Relaxed structures: Cd3Zn5S5Se3

A uniaxial stress strained Cd3Zn5S5Se3 along [010]. Positive strain is tensile. Indices refer to the conventional cell of the ordered crystal (Cm). The atoms and the rest of the lattice relaxed, so that the only stress is the imposed one.

Cd3Zn5S5Se3 (Cm), -0.8% uniaxial strain along [010], relaxed in PBE (VASP):
{"group": "Cm", "cell": {"a": 27.508, "b": 3.99, "c": 7.065, "beta": 104.45}, "sites": [["Cd", "2a", 0.0073, 0.5, 0.8452], ["Cd", "2a", 0.244, 0.5, 0.0774], ["Cd", "2a", 0.3787, 0, 0.0285], ["S", "2a", 0.1032, 0.5, 0.9425], ["S", "2a", 0.2149, 0, 0.8559], ["S", "2a", 0.2169, 0.5, 0.3994], ["S", "2a", 0.3385, 0, 0.6596], ["S", "2a", 0.4742, 0, 0.1518], ["Se", "2a", 0.0934, 0, 0.4313], ["Se", "2a", 0.3425, 0.5, 0.1909], ["Se", "2a", 0.4641, 0.5, 0.6201], ["Zn", "2a", 0.127, 0, 0.7962], ["Zn", "2a", 0.1277, 0.5, 0.2963], ["Zn", "2a", 0.248, 0, 0.5774], ["Zn", "2a", 0.3702, 0.5, 0.5473], ["Zn", "2a", 0.4995, 0.5, 0.3304]]}

Cd3Zn5S5Se3 (Cm), +0.8% uniaxial strain along [010], relaxed in PBE (VASP):
{"group": "Cm", "cell": {"a": 27.423, "b": 4.054, "c": 7.02, "beta": 104.43}, "sites": [["Cd", "2a", 0.1215, 0.5, 0.9715], ["Cd", "2a", 0.2564, 0, 0.9229], ["Cd", "2a", 0.4931, 0, 0.1545], ["S", "2a", 0.0257, 0.5, 0.8444], ["S", "2a", 0.1613, 0.5, 0.3433], ["S", "2a", 0.2829, 0, 0.5973], ["S", "2a", 0.2849, 0.5, 0.1409], ["S", "2a", 0.3967, 0, 0.0602], ["Se", "2a", 0.0357, 0, 0.3764], ["Se", "2a", 0.1573, 0, 0.8125], ["Se", "2a", 0.4063, 0.5, 0.5717], ["Zn", "2a", 0.0006, 0, 0.6691], ["Zn", "2a", 0.1301, 0, 0.4538], ["Zn", "2a", 0.252, 0.5, 0.422], ["Zn", "2a", 0.3724, 0, 0.7046], ["Zn", "2a", 0.3732, 0.5, 0.2047]]}

Cd3Zn5S5Se3 (Cm), +1.6% uniaxial strain along [010], relaxed in PBE (VASP):
{"group": "Cm", "cell": {"a": 27.379, "b": 4.087, "c": 6.997, "beta": 104.41}, "sites": [["Cd", "2a", 0.1215, 0.5, 0.9716], ["Cd", "2a", 0.2566, 0, 0.9229], ["Cd", "2a", 0.4932, 0, 0.1542], ["S", "2a", 0.0256, 0.5, 0.8424], ["S", "2a", 0.1612, 0.5, 0.345], ["S", "2a", 0.2828, 0, 0.5955], ["S", "2a", 0.2848, 0.5, 0.1392], ["S", "2a", 0.3967, 0, 0.0617], ["Se", "2a", 0.0356, 0, 0.3745], ["Se", "2a", 0.1573, 0, 0.8144], ["Se", "2a", 0.4062, 0.5, 0.5733], ["Zn", "2a", 0.0006, 0, 0.6686], ["Zn", "2a", 0.1302, 0, 0.4545], ["Zn", "2a", 0.252, 0.5, 0.4215], ["Zn", "2a", 0.3724, 0, 0.7052], ["Zn", "2a", 0.3733, 0.5, 0.2054]]}

Cd3Zn5S5Se3 (Cm), +1.6% uniaxial strain along [010], other dimensions held, relaxed in PBE (VASP):
{"group": "Cm", "cell": {"a": 27.466, "b": 4.087, "c": 7.042, "beta": 104.44}, "sites": [["Cd", "2a", 0.1217, 0.5, 0.9709], ["Cd", "2a", 0.2566, 0, 0.9231], ["Cd", "2a", 0.4933, 0, 0.1548], ["S", "2a", 0.0257, 0.5, 0.8439], ["S", "2a", 0.1611, 0.5, 0.3435], ["S", "2a", 0.2828, 0, 0.5967], ["S", "2a", 0.2848, 0.5, 0.14], ["S", "2a", 0.3968, 0, 0.0609], ["Se", "2a", 0.0355, 0, 0.376], ["Se", "2a", 0.1573, 0, 0.8128], ["Se", "2a", 0.4062, 0.5, 0.5723], ["Zn", "2a", 0.0006, 0, 0.6694], ["Zn", "2a", 0.1301, 0, 0.454], ["Zn", "2a", 0.252, 0.5, 0.4218], ["Zn", "2a", 0.3724, 0, 0.705], ["Zn", "2a", 0.3732, 0.5, 0.2048]]}
